Relaxed structures: PdNi2Al3

Films of PdNi2Al3 with (110) faces were cut to different thicknesses. Each has the bulk's composition, and bare surfaces. Indices refer to the conventional cell of the ordered crystal (P4/mmm). The in-plane lattice was held at the bulk's, and all atoms relaxed.

PdNi2Al3 (P4/mmm), relaxed in r2SCAN:
{"group": "P4/mmm", "cell": {"a": 2.911, "c": 8.903}, "sites": [["Al", "1d", 0.5, 0.5, 0.5], ["Al", "2h", 0.5, 0.5, 0.1848], ["Ni", "2g", 0, 0, 0.3414], ["Pd", "1a", 0, 0, 0]]}

PdNi2Al3 (P4/mmm), relaxed in PBEsol:
{"group": "P4/mmm", "cell": {"a": 2.908, "c": 8.886}, "sites": [["Al", "1d", 0.5, 0.5, 0.5], ["Al", "2h", 0.5, 0.5, 0.1841], ["Ni", "2g", 0, 0, 0.3412], ["Pd", "1a", 0, 0, 0]]}

The (110) surface of PdNi2Al3 (P4/mmm), 4.1 Å film, relaxed in r2SCAN:
12
Lattice="8.9028 0 0 0 4.1167 0 0 0 15.0526" pbc="T T F"
Al 1.608 0 6.511
Al 4.451 0 6.467
Al 7.295 0 6.511
Pd 0 2.058 6.466
Ni 3.044 2.058 6.594
Ni 5.859 2.058 6.594
Ni 3.044 0 8.459
Ni 5.859 0 8.459
Al 1.608 2.058 8.542
Al 7.295 2.058 8.542
Pd 0 0 8.587
Al 4.451 2.058 8.586

The (110) surface of PdNi2Al3 (P4/mmm), 4.1 Å film, relaxed in PBEsol:
12
Lattice="8.8858 0 0 0 4.1124 0 0 0 15.0526" pbc="T T F"
Al 1.601 0 6.49
Al 4.443 0 6.452
Al 7.285 0 6.49
Pd 0 2.056 6.487
Ni 3.035 2.056 6.606
Ni 5.851 2.056 6.606
Ni 3.035 0 8.447
Ni 5.851 0 8.447
Pd 0 0 8.566
Al 1.601 2.056 8.563
Al 4.443 2.056 8.601
Al 7.285 2.056 8.563

The (110) surface of PdNi2Al3 (P4/mmm), 6.2 Å film, relaxed in r2SCAN:
18
Lattice="8.9028 0 0 0 4.1167 0 0 0 17.1053" pbc="T T F"
Al 1.631 0 6.427
Al 7.272 0 6.427
Al 4.451 0 6.463
Pd 0 2.058 6.514
Ni 3.031 2.058 6.654
Ni 5.872 2.058 6.654
Pd 0 0 8.553
Ni 3.006 0 8.553
Ni 5.897 0 8.553
Al 1.579 2.058 8.553
Al 4.451 2.058 8.553
Al 7.324 2.058 8.553
Ni 3.031 2.058 10.452
Ni 5.872 2.058 10.452
Al 4.451 0 10.642
Pd 0 2.058 10.591
Al 1.631 0 10.678
Al 7.272 0 10.678

The (110) surface of PdNi2Al3 (P4/mmm), 6.2 Å film, relaxed in PBEsol:
18
Lattice="8.8858 0 0 0 4.1124 0 0 0 17.1053" pbc="T T F"
Al 1.616 0 6.419
Al 7.27 0 6.419
Al 4.443 0 6.465
Pd 0 2.056 6.525
Ni 3.021 2.056 6.652
Ni 5.864 2.056 6.652
Pd 0 0 8.553
Ni 2.994 0 8.553
Ni 5.891 0 8.553
Al 1.574 2.056 8.553
Al 4.443 2.056 8.553
Al 7.312 2.056 8.553
Ni 3.021 2.056 10.454
Ni 5.864 2.056 10.454
Al 4.443 0 10.64
Pd 0 2.056 10.58
Al 1.616 0 10.687
Al 7.27 0 10.687

The (110) surface of PdNi2Al3 (P4/mmm), 8.2 Å film, relaxed in r2SCAN:
24
Lattice="8.9028 0 0 0 4.1167 0 0 0 19.1579" pbc="T T F"
Al 1.64 0 6.42
Al 7.263 0 6.42
Al 4.451 0 6.487
Pd 0 2.058 6.497
Ni 3.036 2.058 6.636
Ni 5.867 2.058 6.636
Al 1.598 2.058 8.506
Al 7.305 2.058 8.506
Pd 0 0 8.577
Ni 3.001 0 8.602
Ni 5.902 0 8.602
Al 4.451 2.058 8.56
Al 4.451 0 10.598
Pd 0 2.058 10.581
Ni 3.001 2.058 10.556
Ni 5.902 2.058 10.556
Al 1.598 0 10.652
Al 7.305 0 10.652
Ni 3.036 0 12.522
Ni 5.867 0 12.522
Pd 0 0 12.661
Al 1.64 2.058 12.738
Al 4.451 2.058 12.671
Al 7.263 2.058 12.738

The (110) surface of PdNi2Al3 (P4/mmm), 8.2 Å film, relaxed in PBEsol:
24
Lattice="8.8858 0 0 0 4.1124 0 0 0 19.1579" pbc="T T F"
Al 1.625 0 6.413
Al 7.26 0 6.413
Al 4.443 0 6.48
Pd 0 2.056 6.517
Ni 3.027 2.056 6.637
Ni 5.859 2.056 6.637
Al 1.595 2.056 8.513
Al 7.291 2.056 8.513
Pd 0 0 8.58
Ni 2.996 0 8.597
Ni 5.89 0 8.597
Al 4.443 2.056 8.562
Al 1.595 0 10.645
Al 4.443 0 10.596
Al 7.291 0 10.645
Pd 0 2.056 10.578
Ni 2.996 2.056 10.561
Ni 5.89 2.056 10.561
Ni 3.027 0 12.521
Ni 5.859 0 12.521
Pd 0 0 12.641
Al 1.625 2.056 12.745
Al 4.443 2.056 12.678
Al 7.26 2.056 12.745

The (110) surface of PdNi2Al3 (P4/mmm), 10.3 Å film, relaxed in r2SCAN:
30
Lattice="8.9028 0 0 0 4.1167 0 0 0 21.2106" pbc="T T F"
Al 1.647 0 6.423
Al 7.256 0 6.423
Al 4.451 0 6.465
Pd 0 2.058 6.492
Ni 3.05 2.058 6.625
Ni 5.853 2.058 6.625
Al 1.611 2.058 8.509
Al 7.292 2.058 8.509
Pd 0 0 8.563
Ni 3.025 0 8.584
Ni 5.878 0 8.584
Al 4.451 2.058 8.571
Al 1.633 0 10.605
Al 4.451 0 10.605
Al 7.27 0 10.605
Pd 0 2.058 10.605
Ni 3.014 2.058 10.605
Ni 5.889 2.058 10.605
Pd 0 0 12.648
Ni 3.025 0 12.627
Ni 5.878 0 12.627
Al 4.451 2.058 12.64
Al 1.611 2.058 12.702
Al 7.292 2.058 12.702
Ni 3.05 2.058 14.586
Ni 5.853 2.058 14.586
Al 4.451 0 14.746
Pd 0 2.058 14.719
Al 1.647 0 14.788
Al 7.256 0 14.788

The (110) surface of PdNi2Al3 (P4/mmm), 10.3 Å film, relaxed in PBEsol:
30
Lattice="8.8858 0 0 0 4.1124 0 0 0 21.2106" pbc="T T F"
Al 1.63 0 6.416
Al 7.256 0 6.416
Al 4.443 0 6.457
Pd 0 2.056 6.51
Ni 3.041 2.056 6.626
Ni 5.845 2.056 6.626
Al 1.606 2.056 8.514
Al 7.28 2.056 8.514
Pd 0 0 8.57
Ni 3.017 0 8.581
Ni 5.869 0 8.581
Al 4.443 2.056 8.571
Al 1.627 0 10.605
Al 4.443 0 10.605
Al 7.258 0 10.605
Pd 0 2.056 10.605
Ni 3.009 2.056 10.605
Ni 5.876 2.056 10.605
Pd 0 0 12.64
Ni 3.017 0 12.629
Ni 5.869 0 12.629
Al 4.443 2.056 12.64
Al 1.606 2.056 12.696
Al 7.28 2.056 12.696
Ni 3.041 2.056 14.585
Ni 5.845 2.056 14.585
Pd 0 2.056 14.7
Al 1.63 0 14.794
Al 4.443 0 14.754
Al 7.256 0 14.794
